Relaxed structures: Fe4ZnGa

Films of Fe4ZnGa with (100) faces were cut to different thicknesses. Each has the bulk's composition, and bare surfaces. Indices refer to the conventional cell of the ordered crystal (C2/m). On the hexagonal axes of the simpler crystal in which Zn and Ga aren't told apart, (100) is of the type {10-10}. The in-plane lattice was held at the bulk's, and all atoms relaxed.

Fe4ZnGa (C2/m), spin-polarized, relaxed in PBEsol:
{"group": "C2/m", "cell": {"a": 8.58, "b": 4.031, "c": 4.993, "beta": 125.56}, "sites": [["Fe", "4i", 0.1663, 0.5, 0.4832], ["Fe", "4i", 0.1671, 0.5, 0.9842], ["Ga", "2c", 0, 0, 0.5], ["Zn", "2a", 0, 0, 0]]}

The (100) surface of Fe4ZnGa (C2/m), 3.5 Å film, spin-polarized, relaxed in PBEsol:
6
Lattice="4.9926 0 0 0 4.0315 0 0 0 15.3321" pbc="T T F"
Fe 1.264 0 6.272
Fe 3.76 0 6.924
Zn 2.495 2.016 7.666
Ga 4.991 2.016 7.666
Fe 1.23 0 8.408
Fe 3.726 0 9.06

The (100) surface of Fe4ZnGa (C2/m), 3.5 Å film, spin-polarized, relaxed in r2SCAN:
6
Lattice="5.0441 0 0 0 4.0877 0 0 0 15.3321" pbc="T T F"
Fe 1.325 0 6.21
Fe 3.851 0 6.92
Zn 2.521 2.044 7.666
Ga 5.043 2.044 7.666
Fe 1.19 0 8.412
Fe 3.716 0 9.122

The (100) surface of Fe4ZnGa (C2/m), 7.0 Å film, spin-polarized, relaxed in PBEsol (doubtful):
12
Lattice="4.9926 0 0 0 4.0315 0 0 0 18.8219" pbc="T T F"
Zn 3.124 2.016 6.837
Ga 0.633 2.016 6.872
Fe 1.861 0 7.707
Fe 4.383 0 7.699
Fe 1.874 2.016 9.104
Fe 4.357 2.016 9.123
Fe 0.618 0 9.718
Fe 3.128 0 9.699
Fe 0.631 2.016 11.115
Fe 3.102 2.016 11.123
Ga 1.859 0 11.95
Zn 4.361 0 11.984

The (100) surface of Fe4ZnGa (C2/m), 7.0 Å film, spin-polarized, relaxed in r2SCAN (doubtful):
12
Lattice="5.0441 0 0 0 4.0877 0 0 0 18.8219" pbc="T T F"
Zn 3.409 2.044 6.547
Ga 0.876 2.044 6.577
Fe 2.301 0 7.576
Fe 4.833 0 7.588
Fe 1.718 2.044 8.911
Fe 4.227 2.044 8.895
Fe 0.8 0 9.911
Fe 3.335 0 9.927
Fe 0.217 2.044 11.246
Fe 2.729 2.044 11.234
Ga 1.642 0 12.244
Zn 4.153 0 12.275

The (100) surface of Fe4ZnGa (C2/m), 10.5 Å film, spin-polarized, relaxed in PBEsol:
18
Lattice="4.9926 0 0 0 4.0315 0 0 0 22.3117" pbc="T T F"
Fe 1.575 0 6.688
Fe 4.081 0 6.695
Zn 2.71 2.016 7.546
Ga 0.209 2.016 7.556
Fe 0.84 0 8.864
Fe 3.336 0 8.866
Fe 1.61 2.016 9.979
Fe 4.106 2.016 9.982
Ga 2.494 0 11.156
Zn 4.99 0 11.156
Fe 0.881 2.016 12.33
Fe 3.377 2.016 12.333
Fe 1.652 0 13.445
Fe 4.147 0 13.447
Zn 2.277 2.016 14.766
Ga 4.778 2.016 14.755
Fe 0.906 0 15.617
Fe 3.412 0 15.623

The (100) surface of Fe4ZnGa (C2/m), 10.5 Å film, spin-polarized, relaxed in r2SCAN:
18
Lattice="5.0441 0 0 0 4.0877 0 0 0 22.3117" pbc="T T F"
Fe 1.582 0 6.588
Fe 4.122 0 6.591
Ga 0.185 2.044 7.526
Zn 2.714 2.044 7.5
Fe 0.868 0 8.826
Fe 3.386 0 8.82
Fe 1.631 2.044 9.958
Fe 4.153 2.044 9.962
Ga 2.519 0 11.156
Zn 5.041 0 11.156
Fe 0.885 2.044 12.349
Fe 3.408 2.044 12.354
Fe 1.653 0 13.492
Fe 4.171 0 13.485
Zn 2.325 2.044 14.812
Ga 4.853 2.044 14.785
Fe 0.917 0 15.72
Fe 3.456 0 15.723

The (100) surface of Fe4ZnGa (C2/m), 14.0 Å film, spin-polarized, relaxed in PBEsol:
24
Lattice="4.9926 0 0 0 4.0315 0 0 0 25.8014" pbc="T T F"
Fe 1.666 0 6.755
Fe 4.163 0 6.759
Ga 0.342 2.016 7.534
Zn 2.841 2.016 7.531
Fe 0.848 0 8.912
Fe 3.345 0 8.916
Fe 1.7 2.016 9.947
Fe 4.199 2.016 9.945
Ga 2.434 0 11.217
Zn 4.93 0 11.215
Fe 0.956 2.016 12.277
Fe 3.452 2.016 12.276
Fe 1.533 0 13.525
Fe 4.03 0 13.525
Ga 0.055 2.016 14.584
Zn 2.552 2.016 14.586
Fe 0.789 0 15.854
Fe 3.284 0 15.856
Fe 1.641 2.016 16.889
Fe 4.138 2.016 16.885
Ga 2.148 0 18.267
Zn 4.641 0 18.27
Fe 0.824 2.016 19.047
Fe 3.319 2.016 19.043

The (100) surface of Fe4ZnGa (C2/m), 14.0 Å film, spin-polarized, relaxed in r2SCAN:
24
Lattice="5.0441 0 0 0 4.0877 0 0 0 25.8014" pbc="T T F"
Fe 1.584 0 6.572
Fe 4.124 0 6.567
Ga 0.212 2.044 7.478
Zn 2.74 2.044 7.456
Fe 0.858 0 8.814
Fe 3.376 0 8.806
Fe 1.667 2.044 9.907
Fe 4.19 2.044 9.905
Ga 2.475 0 11.171
Zn 4.997 0 11.17
Fe 0.944 2.044 12.281
Fe 3.467 2.044 12.282
Fe 1.571 0 13.52
Fe 4.092 0 13.519
Ga 0.04 2.044 14.63
Zn 2.563 2.044 14.631
Fe 0.848 0 15.895
Fe 3.37 0 15.896
Fe 1.657 2.044 16.987
Fe 4.184 2.044 16.995
Ga 2.303 0 18.323
Zn 4.819 0 18.345
Fe 0.932 2.044 19.23
Fe 3.435 2.044 19.235
